Relaxed structures: AuBe

The crystal structure of AuBe was changed from P213 to CuPt type or CsCl type. The composition was held, and the atoms and the lattice relaxed within each structure's symmetry.

AuBe (P213), relaxed in PBEsol (GPAW):
{"group": "P2_13", "cell": {"a": 4.678}, "sites": [["Au", "4a", 0.1531, 0.1531, 0.1531], ["Be", "4a", 0.1545, 0.3455, 0.6545]]}

AuBe (R-3m), unstable to distortion according to a learned potential, relaxed in PBEsol (GPAW) (doubtful):
{"group": "R-3m", "cell": {"a": 2.864, "c": 11.292}, "sites": [["Au", "3b", 0, 0, 0.5], ["Be", "3a", 0, 0, 0]]}

AuBe (Pm-3m), relaxed in PBEsol (GPAW):
{"group": "Pm-3m", "cell": {"a": 2.94}, "sites": [["Au", "1b", 0.5, 0.5, 0.5], ["Be", "1a", 0, 0, 0]]}
